Crystal record: V4Pd3AuNi16 (P-43m)

This crystal was modelled from VPdNi4 (F-43m) by replacing 25% of the Pd by Au in an ordered pattern.

Structure relaxed by r2SCAN in the program VASP. Relaxed separately: the machine-learned potential PET-OMat-S.

Computing times, on virtual CPUs of a shared Intel Xeon server
Method | k-points | One run
r2SCAN (VASP) | 5×5×5 | 5.1 min on 8 CPUs
PET-OMat-S | n/a | under 1 s on 1 CPU
One run is the wall time to compute the 24-atom cell from scratch, at fixed geometry with those k-points, plus any analysis of its bands, orbitals and charges, which differs between methods.

The properties listed below are for a state with no moment on Ni. The density of states is a broadened average over interpolated bands, and can be 20% or more from the value at the Fermi level itself. A review of the runs doubts the density of states, as the average over energy may be far from the value at the Fermi level itself, and can even change the other way.

Formation energy (eV/atom): r2SCAN gives −0.082, PET-OMat-S gives −0.101
Volume per atom (Å³): r2SCAN gives 11.68, PET-OMat-S gives 12.00
Bulk modulus (GPa): PET-OMat-S gives 193
Density of states within 0.4 eV of E_F (states/eV per atom): r2SCAN gives 0.95

It has no band gap in r2SCAN, and the states at the Fermi level are mainly Ni d.

At 0 K, PET-OMat-S finds no imaginary vibration at the zone centre. Its r2SCAN energy of mixing from VPdNi4 and VAuNi4 in the F-43m structure is −3 meV/atom.

{"space_group": "P-43m (No. 215)", "abc_angstrom": [6.545, 6.545, 6.545], "angles": [90, 90, 90], "sites": [["V", "4e", 0.2542, 0.2542, 0.7458], ["Ni", "12i", 0.1253, 0.1253, 0.3763], ["Ni", "4e", 0.3753, 0.3753, 0.3753], ["Au", "1a", 0, 0, 0], ["Pd", "3c", 0, 0.5, 0.5]]}